Relaxed structures: Sc4AuAg2In

One point defect at a time was put into Sc4AuAg2In: Au-on-Sc antisite (14-fold site); Ag vacancy; Au vacancy. The perfect cell has 32 atoms. Its lattice was held, and the atoms relaxed.

A neutral Au-on-Sc antisite (14-fold site) in Sc4AuAg2In (R-3m), 32-atom cell, relaxed in r2SCAN:
{"group": "R3m", "cell": {"a": 9.743, "c": 23.794}, "sites": [["Ag", "3a", 0, 0, 0.2437], ["Ag", "3a", 0, 0, 0.7343], ["Ag", "9b", 0.1713, 0.3425, 0.5937], ["Ag", "9b", 0.1793, 0.3586, 0.0782], ["Au", "3a", 0, 0, 0.1186], ["Au", "3a", 0, 0, 0.49], ["Au", "9b", 0.0183, 0.5091, 0.5063], ["In", "3a", 0, 0, 0.9959], ["In", "9b", 0.1766, 0.3531, 0.3349], ["Sc", "3a", 0, 0, 0.3702], ["Sc", "3a", 0, 0, 0.6081], ["Sc", "3a", 0, 0, 0.8689], ["Sc", "9b", 0.0016, 0.5008, 0.1311], ["Sc", "9b", 0.0144, 0.5072, 0.8677], ["Sc", "9b", 0.17, 0.3399, 0.956], ["Sc", "9b", 0.1749, 0.3498, 0.7222]]}

A neutral Au-on-Sc antisite (14-fold site) in Sc4AuAg2In (R-3m), 32-atom cell, relaxed in PBEsol:
{"group": "R3m", "cell": {"a": 9.648, "c": 23.584}, "sites": [["Ag", "3a", 0, 0, 0.2438], ["Ag", "3a", 0, 0, 0.7347], ["Ag", "9b", 0.171, 0.342, 0.5935], ["Ag", "9b", 0.1788, 0.3575, 0.0784], ["Au", "3a", 0, 0, 0.1192], ["Au", "3a", 0, 0, 0.4898], ["Au", "9b", 0.0162, 0.5081, 0.5062], ["In", "3a", 0, 0, 0.9962], ["In", "9b", 0.1766, 0.3531, 0.3348], ["Sc", "3a", 0, 0, 0.37], ["Sc", "3a", 0, 0, 0.6086], ["Sc", "3a", 0, 0, 0.8695], ["Sc", "9b", 0.0003, 0.5001, 0.1308], ["Sc", "9b", 0.0129, 0.5064, 0.8679], ["Sc", "9b", 0.1702, 0.3404, 0.9563], ["Sc", "9b", 0.1747, 0.3493, 0.7216]]}

A neutral Ag vacancy in Sc4AuAg2In (R-3m), 32-atom cell, relaxed in r2SCAN:
{"group": "R3m", "cell": {"a": 9.743, "c": 23.794}, "sites": [["Ag", "3a", 0, 0, 0.7408], ["Ag", "9b", 0.17, 0.34, 0.0778], ["Ag", "9b", 0.1703, 0.3406, 0.5917], ["Au", "3a", 0, 0, 0.4948], ["Au", "9b", 0.1681, 0.3363, 0.8344], ["In", "3a", 0, 0, 0.9978], ["In", "9b", 0.1686, 0.3373, 0.3334], ["Sc", "3a", 0, 0, 0.1331], ["Sc", "3a", 0, 0, 0.3761], ["Sc", "3a", 0, 0, 0.6155], ["Sc", "3a", 0, 0, 0.8694], ["Sc", "9b", 0.1668, 0.3335, 0.2038], ["Sc", "9b", 0.1678, 0.3356, 0.4637], ["Sc", "9b", 0.1688, 0.3377, 0.7155], ["Sc", "9b", 0.1728, 0.3456, 0.9518]]}

A neutral Ag vacancy in Sc4AuAg2In (R-3m), 32-atom cell, relaxed in PBEsol:
{"group": "R3m", "cell": {"a": 9.648, "c": 23.584}, "sites": [["Ag", "3a", 0, 0, 0.7393], ["Ag", "9b", 0.1709, 0.3418, 0.5921], ["Ag", "9b", 0.1714, 0.3428, 0.0784], ["Au", "3a", 0, 0, 0.4925], ["Au", "9b", 0.1674, 0.3347, 0.8344], ["In", "3a", 0, 0, 0.9972], ["In", "9b", 0.1704, 0.3407, 0.3339], ["Sc", "3a", 0, 0, 0.1331], ["Sc", "3a", 0, 0, 0.3737], ["Sc", "3a", 0, 0, 0.614], ["Sc", "3a", 0, 0, 0.8696], ["Sc", "9b", 0.0004, 0.5002, 0.8711], ["Sc", "9b", 0.1678, 0.3356, 0.4636], ["Sc", "9b", 0.1697, 0.3394, 0.7156], ["Sc", "9b", 0.1734, 0.3468, 0.9523]]}

A neutral Au vacancy in Sc4AuAg2In (R-3m), 32-atom cell, relaxed in r2SCAN:
{"group": "R-3m", "cell": {"a": 9.743, "c": 23.794}, "sites": [["Ag", "6c", 0, 0, 0.239], ["Ag", "18h", 0.0006, 0.5003, 0.7551], ["Au", "9e", 0, 0.5, 0], ["In", "3b", 0, 0, 0.5], ["In", "9d", 0, 0.5, 0.5], ["Sc", "6c", 0, 0, 0.1133], ["Sc", "6c", 0, 0, 0.3698], ["Sc", "18h", 0.002, 0.501, 0.3699], ["Sc", "18h", 0.0022, 0.5011, 0.1193]]}

A neutral Au vacancy in Sc4AuAg2In (R-3m), 32-atom cell, relaxed in PBEsol:
{"group": "R-3m", "cell": {"a": 9.648, "c": 23.584}, "sites": [["Ag", "6c", 0, 0, 0.2393], ["Ag", "18h", 0.0011, 0.5006, 0.2444], ["Au", "9e", 0, 0.5, 0], ["In", "3b", 0, 0, 0.5], ["In", "9d", 0, 0.5, 0.5], ["Sc", "6c", 0, 0, 0.1134], ["Sc", "6c", 0, 0, 0.3699], ["Sc", "18h", 0.0011, 0.5005, 0.3702], ["Sc", "18h", 0.0013, 0.5007, 0.1196]]}
